Computed properties of La2Pd2Ga4SiGe (Pmn21)

La2Pd2Ga4SiGe was modelled from LaPdGa2Si (Imm2) by making a 2 + 2 superlattice of Si and Ge (100) planes ({100} on the underlying tetragonal axes).

Structure relaxed by r2SCAN in the program VASP. Relaxed separately: PBEsol (VASP) and the machine-learned potential SevenNet-0.

Computing times, on virtual CPUs of a shared Intel Xeon server
Method | k-points | One run
r2SCAN (VASP) | 8×4×3 | 8.9 min on 16 CPUs
PBEsol (VASP) | 8×4×3 | 3.6 min on 12 CPUs
v2-sregTM (VASP) | 8×4×3 | 6.2 min on 8 CPUs
SevenNet-0 | n/a | under 1 s on 1 CPU
One run is the wall time to compute the 20-atom cell from scratch, at fixed geometry with those k-points, plus any analysis of its bands, orbitals and charges, which differs between methods.

The density of states is a broadened average over interpolated bands, and can be 20% or more from the value at the Fermi level itself.

The crystal is orthorhombic, Pmn21 (No. 31), with a = 4.272 Å, b = 8.514 Å, c = 10.634 Å. Its sites are Ge 2a (0, 0.610, 0.6147); Si 2a (0, 0.109, 0.6171); Ga 2a (0, 0.608, 0.3759), 2a (0, 0.107, 0.3838), 2a (0, 0.359, 0.7494), 2a (0, 0.867, 0.7524); Pd 2a (0, 0.351, 0.2459), 2a (0, 0.858, 0.2384); La 2a (0, 0.633, 0.9983), 2a (0, 0.132, 0.0008).

At 0 K, SevenNet-0 finds no imaginary vibration in a supercell of 40 atoms.

Formation energy (eV/atom): r2SCAN gives −0.781, PBEsol gives −0.765, SevenNet-0 gives −0.724
Volume per atom (Å³): r2SCAN gives 19.34, PBEsol gives 18.77, SevenNet-0 gives 19.97
Bulk modulus (GPa): SevenNet-0 gives 87
Density of states within 0.4 eV of E_F (states/eV per atom): r2SCAN gives 0.27, PBEsol gives 0.27

It has no band gap in r2SCAN, and the states at the Fermi level are mainly La d, Pd d and Ga p. r2SCAN in the program GPAW has no result, as it didn't converge within the allowed steps.